Relaxed structures: Mg3Ni2In2

Films of Mg3Ni2In2 were cut with (0001), (11-20) or (10-11) faces. Each has the bulk's composition, and bare surfaces. Indices refer to the conventional cell of the ordered crystal (R-3m). The in-plane lattice was held at the bulk's, and all atoms relaxed.

The (0001) surface of Mg3Ni2In2 (R-3m), 13.9 Å film, relaxed in r2SCAN:
14
Lattice="4.5047 0 0 -2.2523 3.9012 0 0 0 25.6798" pbc="T T F"
Mg 2.252 1.3 6.582
Ni 0 0 7.894
In 0 2.601 7.898
Mg 2.252 1.3 9.372
In 0 0 10.743
Ni 0 2.601 10.796
Mg 2.252 1.3 12.22
Mg 0 2.601 13.46
In 0 0 14.937
Ni 2.252 1.3 14.884
Mg 0 2.601 16.308
Ni 0 0 17.786
In 2.252 1.3 17.782
Mg 0 2.601 19.098

The (0001) surface of Mg3Ni2In2 (R-3m), 13.9 Å film, relaxed in PBEsol:
14
Lattice="4.4887 0 0 -2.2444 3.8873 0 0 0 25.6798" pbc="T T F"
Mg 2.244 1.296 6.603
Ni 0 0 7.922
In 0 2.592 7.942
Mg 2.244 1.296 9.393
In 0 0 10.759
Ni 0 2.592 10.794
Mg 2.244 1.296 12.231
Mg 0 2.592 13.449
In 0 0 14.921
Ni 2.244 1.296 14.886
Mg 0 2.592 16.286
In 2.244 1.296 17.737
Ni 0 0 17.758
Mg 0 2.592 19.076

The (11-20) surface of Mg3Ni2In2 (R-3m), 11.2 Å film, relaxed in r2SCAN:
35
Lattice="7.4713 0.0067 0 -2.7225 7.3119 0 0 0 21.9772" pbc="T T F"
In 5.826 0.664 6.296
Mg 3.319 2.525 6.268
Mg 1.43 4.794 6.268
In -1.077 6.654 6.296
Mg -1.361 3.656 6.475
Ni 0.801 1.736 6.659
Ni 3.948 5.583 6.659
Mg 2.693 1.004 8.648
Mg 2.056 6.314 8.648
Mg 0 0 8.739
Ni 5.256 1.857 8.706
Ni -0.507 5.462 8.706
In 0.438 3.036 8.75
In 4.311 4.283 8.75
In 5.697 0.681 10.989
Ni 0.888 1.782 10.989
Mg 3.392 2.593 10.989
Mg -1.361 3.656 10.989
Mg 1.357 4.726 10.989
Ni 3.861 5.537 10.989
In -0.948 6.637 10.989
Mg 0 0 13.238
In 0.438 3.036 13.227
In 4.311 4.283 13.227
Mg 2.693 1.004 13.329
Ni 5.256 1.857 13.271
Ni -0.507 5.462 13.271
Mg 2.056 6.314 13.329
Ni 0.801 1.736 15.319
Ni 3.948 5.583 15.319
Mg -1.361 3.656 15.502
In 5.826 0.664 15.681
Mg 3.319 2.525 15.709
Mg 1.43 4.794 15.709
In -1.077 6.654 15.681

The (11-20) surface of Mg3Ni2In2 (R-3m), 11.2 Å film, relaxed in PBEsol:
35
Lattice="7.428 0.0004 0 -2.7129 7.286 0 0 0 21.9772" pbc="T T F"
Mg 3.291 2.508 6.239
Mg 1.424 4.778 6.239
In 5.786 0.651 6.303
In -1.071 6.635 6.303
Mg -1.356 3.643 6.484
Ni 0.784 1.734 6.669
Ni 3.931 5.553 6.669
Mg 2.69 1.013 8.632
Mg 2.025 6.274 8.632
Mg 0 0 8.742
Ni 5.256 1.84 8.714
Ni -0.541 5.446 8.714
In 0.446 3.044 8.754
In 4.27 4.243 8.754
In 5.653 0.655 10.989
Ni 0.845 1.778 10.989
Mg 3.356 2.563 10.989
Mg -1.356 3.643 10.989
Mg 1.359 4.724 10.989
Ni 3.87 5.509 10.989
In -0.938 6.631 10.989
Mg 0 0 13.235
In 0.446 3.044 13.223
In 4.27 4.243 13.223
Mg 2.69 1.013 13.345
Ni 5.256 1.84 13.263
Ni -0.541 5.446 13.263
Mg 2.025 6.274 13.345
Ni 0.784 1.734 15.308
Ni 3.931 5.553 15.308
Mg -1.356 3.643 15.493
In 5.786 0.651 15.674
Mg 3.291 2.508 15.738
Mg 1.424 4.778 15.738
In -1.071 6.635 15.674

The (10-11) surface of Mg3Ni2In2 (R-3m), 11.5 Å film, relaxed in r2SCAN:
21
Lattice="7.4713 0.0057 0 -1.3613 4.2941 0 0 0 23.7046" pbc="T T F"
Mg 5.085 1.612 6.971
Mg 2.221 3.067 7.045
In 0.541 0.172 7.104
Ni 4.421 3.764 8.292
Ni 2.726 0.864 8.44
Mg -0.007 2.361 8.919
In 4.969 1.575 9.856
Mg 2.509 3.158 10.054
In 1.424 0.451 10.751
Ni -0.404 2.235 11.589
Mg 4.745 3.867 11.852
Ni 3.784 1.2 12.115
In 1.957 2.983 12.954
Mg 0.871 0.276 13.65
In 5.883 1.865 13.849
Mg 3.388 1.074 14.785
Ni 0.654 2.57 15.265
Ni 5.07 3.97 15.413
In 2.839 3.263 16.6
Mg 1.16 0.368 16.659
Mg 5.767 1.828 16.734

The (10-11) surface of Mg3Ni2In2 (R-3m), 11.5 Å film, relaxed in PBEsol:
21
Lattice="7.428 0.0003 0 -1.3564 4.2789 0 0 0 23.7046" pbc="T T F"
Mg 5.062 1.605 7.001
In 0.573 0.182 7.105
Mg 2.24 3.065 7.072
Ni 4.454 3.766 8.358
Ni 2.722 0.863 8.463
Mg -0.013 2.35 8.921
In 4.941 1.566 9.883
Mg 2.486 3.143 10.073
In 1.401 0.444 10.738
Ni -0.383 2.233 11.585
Mg 4.715 3.849 11.852
Ni 3.741 1.186 12.12
In 1.957 2.975 12.967
Mg 0.872 0.276 13.632
In 5.845 1.853 13.822
Mg 3.371 1.069 14.784
Ni 0.636 2.556 15.242
Ni 4.976 3.932 15.347
Mg 1.118 0.355 16.633
In 2.786 3.238 16.6
Mg 5.724 1.815 16.703
